Relaxed structures: TiCuSn4

In TiCuSn4, one Ti atom in 4 was replaced by Zr, Nb or W. All runs used one cell of 24 atoms, in which the atoms and the lattice relaxed.

TiCuSn4 (P4/mcc), relaxed in r2SCAN:
{"group": "P4/mcc", "cell": {"a": 6.844, "c": 5.398}, "sites": [["Cu", "2c", 0.5, 0.5, 0.25], ["Sn", "8m", 0.1623, 0.3438, 0], ["Ti", "2a", 0, 0, 0.25]]}

TiCuSn4 (P4/mcc), relaxed in r2SCAN+SOC:
{"group": "P4/mcc", "cell": {"a": 6.843, "c": 5.399}, "sites": [["Cu", "2c", 0.5, 0.5, 0.25], ["Sn", "8m", 0.1622, 0.3437, 0], ["Ti", "2a", 0, 0, 0.25]]}

Zr substituting for Ti in TiCuSn4 (P4/mcc), 1 in 4, relaxed in r2SCAN:
{"group": "I422", "cell": {"a": 9.728, "c": 10.882}, "sites": [["Cu", "4c", 0, 0.5, 0], ["Cu", "4d", 0, 0.5, 0.25], ["Sn", "16k", 0.0878, 0.2594, 0.6313], ["Sn", "16k", 0.0944, 0.2518, 0.1216], ["Ti", "2a", 0, 0, 0], ["Ti", "4e", 0, 0, 0.2465], ["Zr", "2b", 0, 0, 0.5]]}

Zr substituting for Ti in TiCuSn4 (P4/mcc), 1 in 4, relaxed in PBEsol:
{"group": "I422", "cell": {"a": 9.659, "c": 10.744}, "sites": [["Cu", "4c", 0, 0.5, 0], ["Cu", "4d", 0, 0.5, 0.25], ["Sn", "16k", 0.0896, 0.2586, 0.6297], ["Sn", "16k", 0.0936, 0.2523, 0.1227], ["Ti", "2a", 0, 0, 0], ["Ti", "4e", 0, 0, 0.2469], ["Zr", "2b", 0, 0, 0.5]]}

Nb substituting for Ti in TiCuSn4 (P4/mcc), 1 in 4, relaxed in r2SCAN:
{"group": "I422", "cell": {"a": 9.678, "c": 10.843}, "sites": [["Cu", "4c", 0, 0.5, 0], ["Cu", "4d", 0, 0.5, 0.25], ["Nb", "2b", 0, 0, 0.5], ["Sn", "16k", 0.0886, 0.2531, 0.126], ["Sn", "16k", 0.0945, 0.2522, 0.6219], ["Ti", "2a", 0, 0, 0], ["Ti", "4e", 0, 0, 0.2496]]}

Nb substituting for Ti in TiCuSn4 (P4/mcc), 1 in 4, relaxed in PBEsol:
{"group": "I422", "cell": {"a": 9.61, "c": 10.715}, "sites": [["Cu", "4c", 0, 0.5, 0], ["Cu", "4d", 0, 0.5, 0.25], ["Nb", "2b", 0, 0, 0.5], ["Sn", "16k", 0.0897, 0.2529, 0.1258], ["Sn", "16k", 0.0939, 0.253, 0.6229], ["Ti", "2a", 0, 0, 0], ["Ti", "4e", 0, 0, 0.25]]}

W substituting for Ti in TiCuSn4 (P4/mcc), 1 in 4, relaxed in r2SCAN:
{"group": "I422", "cell": {"a": 9.625, "c": 10.885}, "sites": [["Cu", "4c", 0, 0.5, 0], ["Cu", "4d", 0, 0.5, 0.25], ["Sn", "16k", 0.0869, 0.253, 0.1273], ["Sn", "16k", 0.0959, 0.2483, 0.6198], ["Ti", "2a", 0, 0, 0], ["Ti", "4e", 0, 0, 0.2512], ["W", "2b", 0, 0, 0.5]]}

W substituting for Ti in TiCuSn4 (P4/mcc), 1 in 4, relaxed in PBEsol:
{"group": "I422", "cell": {"a": 9.559, "c": 10.762}, "sites": [["Cu", "4c", 0, 0.5, 0], ["Cu", "4d", 0, 0.5, 0.25], ["Sn", "16k", 0.088, 0.2529, 0.1267], ["Sn", "16k", 0.0951, 0.2497, 0.621], ["Ti", "2a", 0, 0, 0], ["Ti", "4e", 0, 0, 0.2513], ["W", "2b", 0, 0, 0.5]]}

W substituting for Ti in TiCuSn4 (P4/mcc), 1 in 4, relaxed in r2SCAN+SOC:
{"group": "I422", "cell": {"a": 9.622, "c": 10.889}, "sites": [["Cu", "4c", 0, 0.5, 0], ["Cu", "4d", 0, 0.5, 0.25], ["Sn", "16k", 0.0869, 0.253, 0.1273], ["Sn", "16k", 0.0959, 0.2482, 0.6199], ["Ti", "2a", 0, 0, 0], ["Ti", "4e", 0, 0, 0.2511], ["W", "2b", 0, 0, 0.5]]}
